Computed properties of ScZn2Ga2 (I4/mmm)

The starting structure is a calculated one from the Alexandria database (agm002944276).

How was it computed?
Our DFT code relaxed the cell in r2SCAN, with our DFT code's soft PAW datasets, plane waves to 500 eV, Gaussian smearing of 0.1 eV. A copy was also relaxed with PBEsol (our DFT code) and the machine-learned potential MACE-MPA-0.

Computing times, on virtual CPUs of a shared AMD EPYC server
Method | k-points | One run
r2SCAN (our DFT code) | 9×9×9 | 28 s on 1 CPU
r2SCAN (GPAW) | 9×9×9 | not given
PBEsol (our DFT code) | 9×9×9 | 20 s on 1 CPU
OFR2 (VASP) | 9×9×9 | not given
r2SCAN+rVV10 (our DFT code) | 9×9×9 | 15 s on 1 CPU
HSE06 (our DFT code) | 9×9×9 | 86 s on 6 CPUs
HISS (our DFT code) | 9×9×9 | 73 s on 6 CPUs
MACE-MPA-0 | n/a | under 1 s on 1 CPU
One run is the wall time to compute the 5-atom cell from scratch, at fixed geometry with those k-points, plus any analysis of its bands, orbitals and charges, which differs between methods.

The density of states is a broadened average over interpolated bands, and can be 20% or more from the value at the Fermi level itself.

Where are the atoms?
Tetragonal, I4/mmm (No. 139), with a = 3.935 Å, c = 10.856 Å
Sc 2a (0, 0, 0)
Zn 4d (0, 1/2, 1/4)
Ga 4e (0, 0, 0.3916)

What does the calculation predict?
Formation energy (eV/atom): r2SCAN gives −0.378, PBEsol gives −0.349, MACE-MPA-0 gives −0.311
Volume per atom (Å³): r2SCAN gives 16.81, PBEsol gives 16.50, MACE-MPA-0 gives 17.43
Bulk modulus (GPa): PBEsol gives 91, MACE-MPA-0 gives 76
Density of states at E_F (states/eV per atom): r2SCAN gives 0.21, PBEsol gives 0.23
Shear modulus (GPa): PBEsol gives 51, MACE-MPA-0 gives 36
Debye temperature from elasticity (K): PBEsol gives 367, MACE-MPA-0 gives 314
Highest phonon at Γ (cm⁻¹): PBEsol gives 295, MACE-MPA-0 gives 269

It has no band gap in r2SCAN. It has none in HSE06 or HISS either.

What is known of its stability?
At 0 K, PBEsol finds no imaginary vibration at the zone centre.